Crystal record: AgCuZnPbTe4 (I-4)

AgCuZnPbTe4 was modelled from AgCuZnGeTe4 (I-4) by replacing Ge by Pb.

How was it computed?
We optimised the atoms and lattice with plane-wave r2SCAN, keeping the symmetry. For comparison we relaxed it with PBEsol.

Computing times, on virtual CPUs of a shared AMD EPYC server
Method | k-points | One run
r2SCAN | 9×9×9 | 2.4 min on 2 CPUs
PBEsol | 9×9×9 | 2.5 min on 1 CPU
r2SCAN+rVV10 | 9×9×9 | 1.8 min on 2 CPUs
HISS | 5×5×5 | 63 s on 6 CPUs
HSE06 | 9×9×9 | 1.9 min on 16 CPUs
One run is the wall time to compute the 8-atom cell from scratch, at fixed geometry with those k-points, plus any analysis of its bands, orbitals and charges, which differs between methods.

For the thermal conductivity, force constants were fitted to randomly displaced supercells, with k-meshes of their own, for the phonons' Boltzmann equation with three-phonon, four-phonon and isotope scattering. The crystal is perfect, ordered and at its 0 K volume, and conduction and scattering by electrons are left out. With r2SCAN or PBEsol, half of about 90 measured crystals came within a fifth and nine in ten within a factor of 2, not counting the softest and most anharmonic, for which no value is given. Where a gap was too narrow for Born charges, long-range dipole forces are left out, which in tests changed a value by up to about 10%. A random alloy can conduct several times less than an ordered one, and tens of times less if its masses differ widely. A learned potential lacks long-range dipole forces, and is typically 10 to 25% from DFT.

Where are the atoms?
The crystal is tetragonal (I-4). Its primitive cell in POSCAR format:
AgCuZnPbTe4
1.0
-3.1653 3.1653 6.227
3.1653 -3.1653 6.227
3.1653 3.1653 -6.227
Cu Zn Pb Ag Te
1 1 1 1 4
Direct
0.5 0.5 0
0.25 0.75 0.5
0.75 0.25 0.5
0 0 0
0.3595 0.8319 0.9605
0.1681 0.1286 0.5276
0.8714 0.399 0.0395
0.601 0.6405 0.4724

What does the calculation predict?
Formation energy (eV/atom): r2SCAN gives −0.232, PBEsol gives −0.113
Volume per atom (Å³): r2SCAN gives 31.20, PBEsol gives 30.27
Mean lattice thermal conductivity at 300 K (W/(m K)): r2SCAN gives 3.37, PBEsol gives 3.34
Bulk modulus (GPa): PBEsol gives 48

It has no band gap in r2SCAN, and the states at the Fermi level are mainly Te p. It has none in HSE06 either.

What is known of its stability?
At 0 K, r2SCAN finds no imaginary vibration at the zone centre.